Relaxed structures: H2InPO5

Films of H2InPO5 were cut with (001) or (100) faces. Each has the bulk's composition, and bare surfaces. The in-plane lattice was held at the bulk's, and all atoms relaxed.

The (001) surface of H2InPO5 (P-1), 13.0 Å film, relaxed in HSE06:
36
Lattice="5.506 -0.0231 0 -1.6273 5.2836 0 0 0 24.4512" pbc="T T F"
H 1.116 4.564 6.304
O 1.919 5.131 6.295
H 3.268 0.761 6.485
O 0.662 0.763 6.642
O -0.009 3.223 6.582
O 2.378 2.5 7.033
In 3.698 4.165 7.141
P 0.883 2.139 7.273
O 0.509 2.135 8.745
O 3.892 4.454 9.161
O 2.669 0.92 10.523
P 3.569 4.053 10.582
H 1.267 5.262 10.692
H 3.427 1.486 10.784
In 0.826 2.009 10.768
O 2.077 3.746 10.761
O 4.401 2.854 11.061
O 0.022 0.048 11.461
O 1.029 1.998 12.99
O 0.528 4.453 13.39
In 0.225 0.037 13.683
H 3.13 0.538 13.667
O 2.852 3.561 13.69
H 3.663 2.044 13.759
O 3.887 1.103 13.928
P 1.36 3.254 13.869
O 1.037 2.853 15.29
O -1.086 5.195 15.707
P -1.46 5.191 17.178
In 1.231 3.142 17.31
O 2.552 4.807 17.418
O 0.389 1.284 17.809
O -0.567 4.107 17.869
H 3.288 1.263 17.966
H 3.813 2.743 18.148
O 3.01 2.176 18.156

The (001) surface of H2InPO5 (P-1), 13.0 Å film, relaxed in PBEsol:
36
Lattice="5.454 -0.0003 0 -1.59 5.2623 0 0 0 24.4512" pbc="T T F"
H 1.081 4.536 6.37
O 1.892 5.137 6.358
O 0.658 0.762 6.618
H 3.191 0.795 6.602
O 0.03 3.255 6.555
O 2.401 2.457 7.08
In 3.663 4.179 7.16
P 0.876 2.134 7.277
O 0.428 2.143 8.739
O 3.93 4.482 9.18
O 2.666 0.928 10.443
P 3.549 4.055 10.59
H 1.298 5.227 10.641
O 2.034 3.769 10.734
H 3.415 1.517 10.762
In 0.833 1.98 10.752
O 4.343 2.826 11.094
O 0.007 0.049 11.488
O 1.042 1.996 12.963
O 0.57 4.481 13.357
In 0.216 0.065 13.7
H 3.088 0.528 13.689
O 2.879 3.538 13.718
H 3.616 2.08 13.81
P 1.365 3.252 13.861
O 3.837 1.117 14.008
O 0.983 2.825 15.271
O -0.969 5.164 15.712
P -1.417 5.173 17.174
In 1.251 3.128 17.291
O 2.513 4.85 17.371
H 3.312 1.25 17.849
O 0.392 1.282 17.833
O -0.571 4.052 17.896
O 3.022 2.17 18.093
H 3.832 2.771 18.082

The (001) surface of H2InPO5 (P-1), 13.0 Å film, relaxed in r2SCAN:
36
Lattice="5.4551 -0.03 0 -1.6189 5.2886 0 0 0 24.4512" pbc="T T F"
H 1.065 4.574 6.362
O 1.872 5.138 6.376
O 0.665 0.74 6.644
H 3.216 0.764 6.582
O -0.027 3.202 6.569
O 2.348 2.481 7.116
In 3.652 4.153 7.18
P 0.843 2.117 7.292
O 0.393 2.106 8.747
O 3.929 4.447 9.196
O 2.64 0.902 10.462
P 3.532 4.043 10.602
H 1.228 5.243 10.64
O 2.031 3.735 10.717
H 3.386 1.454 10.785
In 0.797 1.988 10.76
O 4.342 2.847 11.127
O 5.435 0.023 11.485
O 1.058 1.993 12.966
O 0.533 4.458 13.324
In 0.241 0.058 13.691
H 3.107 0.562 13.666
O 2.843 3.57 13.734
H 3.647 2.061 13.811
P 1.343 3.262 13.849
O 3.854 1.114 13.989
O 0.946 2.858 15.255
O -0.974 5.229 15.704
P -1.424 5.217 17.16
In 1.223 3.152 17.271
O 2.526 4.823 17.336
O 0.373 1.306 17.807
H 3.277 1.252 17.869
O -0.554 4.133 17.882
O 3.002 2.167 18.076
H 3.809 2.731 18.09

The (100) surface of H2InPO5 (P-1), 10.4 Å film, relaxed in HSE06:
36
Lattice="5.5284 0.0162 0 -0.8127 6.549 0 0 0 22.4523" pbc="T T F"
O 4.353 0.731 6.535
O 4.121 3.302 6.569
O 2.08 1.814 6.802
P 3.532 1.937 7.131
In 3.807 5.285 7.058
H 1.271 2.039 7.984
O -0.052 5.646 8.24
H 0.887 5.341 8.29
O 2.476 5.177 8.623
O 3.788 1.945 8.679
O 0.918 2.224 8.937
H -0.048 2.064 8.987
H -0.391 5.83 9.149
P 2.684 5.343 10.158
In 2.467 1.98 10.357
O 4.048 5.995 10.417
O 1.554 6.312 10.622
O 2.528 4.021 10.852
O -0.163 3.814 11.6
O 0.81 1.522 11.83
O 3.845 1.856 12.036
In -0.103 5.855 12.095
P 5.209 2.508 12.295
H 2.755 2.005 13.303
O 1.446 5.61 13.515
H 2.412 5.771 13.465
O -0.112 2.658 13.829
O 4.104 5.906 13.773
O 2.416 2.189 14.212
H 1.477 2.494 14.162
H 1.093 5.796 14.468
P 4.36 5.914 15.322
In 4.085 2.566 15.394
O 0.284 6.02 15.65
O 4.352 0.57 15.918
O 3.772 4.549 15.883

The (100) surface of H2InPO5 (P-1), 10.4 Å film, relaxed in PBEsol:
36
Lattice="5.4973 0.0003 0 -0.8267 6.5399 0 0 0 22.4523" pbc="T T F"
O 4.357 0.714 6.52
O 4.159 3.28 6.572
O 2.073 1.816 6.826
P 3.542 1.92 7.145
In 3.813 5.26 7.086
H 1.303 2.075 7.955
H 0.899 5.342 8.327
O -0.035 5.727 8.257
O 2.436 5.121 8.627
O 3.814 1.916 8.705
O 0.916 2.314 8.926
H -0.06 2.088 8.985
H -0.425 5.859 9.186
P 2.664 5.323 10.169
In 2.43 1.979 10.345
O 4.04 5.995 10.395
O 1.528 6.305 10.625
O 2.518 4.013 10.91
O -0.19 3.801 11.542
O 0.8 1.509 11.828
O 3.786 1.82 12.057
In -0.102 5.835 12.107
P 5.161 2.492 12.283
H 2.753 1.955 13.267
O 1.412 5.5 13.526
H 2.389 5.726 13.467
O 4.012 5.899 13.747
O -0.108 2.693 13.825
H 1.429 2.472 14.126
O 2.364 2.087 14.195
H 1.026 5.739 14.497
P 4.283 5.895 15.307
In 4.013 2.554 15.366
O 0.255 5.998 15.627
O 4.296 0.56 15.933
O 3.667 4.535 15.881

The (100) surface of H2InPO5 (P-1), 10.4 Å film, relaxed in r2SCAN:
36
Lattice="5.5308 -0.0059 0 -0.8392 6.5094 0 0 0 22.4523" pbc="T T F"
O 4.367 0.702 6.551
O 4.149 3.254 6.58
O 2.082 1.786 6.815
P 3.536 1.901 7.149
In 3.802 5.225 7.08
H 1.263 2.034 7.993
O -0.045 5.644 8.244
H 0.874 5.279 8.309
O 2.462 5.075 8.644
O 3.79 1.912 8.702
O 0.91 2.247 8.945
H -0.055 2.067 9.004
H -0.386 5.832 9.153
P 2.667 5.295 10.175
In 2.459 1.963 10.369
O 4.022 5.977 10.413
O 1.517 6.261 10.61
O 2.526 3.994 10.92
O -0.192 3.78 11.533
O 0.817 1.512 11.842
O 3.842 1.791 12.039
In -0.125 5.811 12.084
P 5.198 2.473 12.278
H 2.72 1.942 13.299
H 2.389 5.707 13.448
O 1.424 5.527 13.507
O -0.128 2.699 13.809
O 4.075 5.856 13.75
H 1.46 2.494 14.143
O 2.379 2.129 14.209
H 1.071 5.74 14.459
P 4.329 5.866 15.303
In 4.063 2.543 15.372
O 0.252 5.988 15.637
O 4.337 0.556 15.901
O 3.716 4.514 15.872
